Orthorhombic Pd6Au5Al from first principles

The starting structure is a calculated one from the Alexandria database (agm006105705).

Method
We optimised the atoms and lattice with plane-wave r2SCAN in our DFT code, keeping the symmetry. We then ran the hybrid HSE06 (our DFT code) on the result. For comparison we relaxed it with PBEsol (our DFT code).

Computing times, on virtual CPUs of a shared AMD EPYC server
Method | k-points | One run
r2SCAN (our DFT code) | 8×8×8 | 2 min on 2 CPUs
r2SCAN (VASP) | 8×8×8 | not given
PBEsol (our DFT code) | 8×8×8 | 2.4 min on 1 CPU
r2SCAN+SOC (our DFT code) | 8×8×8 | 92 s on 6 CPUs
HSE06 (our DFT code) | 8×8×8 | 1.7 min on 16 CPUs
HISS (our DFT code) | 8×8×8 | 95 s on 16 CPUs
One run is the wall time to compute the 12-atom cell from scratch, at fixed geometry with those k-points, plus any analysis of its bands, orbitals and charges, which differs between methods.

HSE06 tends to make a metal's bands too wide and its moments too large, so a GGA is often nearer to measurement. The density of states is a broadened average over interpolated bands, and can be 20% or more from the value at the Fermi level itself.

Properties
Property | Method and value
Formation energy (eV/atom) | r2SCAN gives −0.296, PBEsol gives −0.279
Volume per atom (Å³) | r2SCAN gives 15.92, PBEsol gives 15.49
Bulk modulus (GPa) | PBEsol gives 184
Density of states within 0.4 eV of E_F (states/eV per atom) | r2SCAN gives 0.35, HSE06 gives 0.22, PBEsol gives 0.51
Shear modulus (GPa) | PBEsol gives 39
Debye temperature from elasticity (K) | PBEsol gives 220

It has no band gap in r2SCAN. It has none in HSE06 or HISS either. The force field EAM has no result, as it relaxes the parent to another structure.

Stability
At 0 K, PBEsol finds no imaginary vibration at the zone centre.

Structure
The crystal is orthorhombic (Immm). Its primitive cell in extended XYZ format, in Å:
12
Lattice="-4.3299 0 0 0 6.8933 0 2.1649 -3.4467 -6.4002" pbc="T T T"
Al -2.165 3.447 0
Pd 0 1.946 0
Pd 0 4.948 0
Pd -2.165 5.047 -2.012
Pd 0 -1.6 -4.389
Pd -2.165 1.846 -2.012
Pd 0 1.6 -4.389
Au -2.165 0 0
Au -2.165 3.447 -4.351
Au 0 0 -2.049
Au 0 3.447 -2.317
Au -2.165 0 -4.083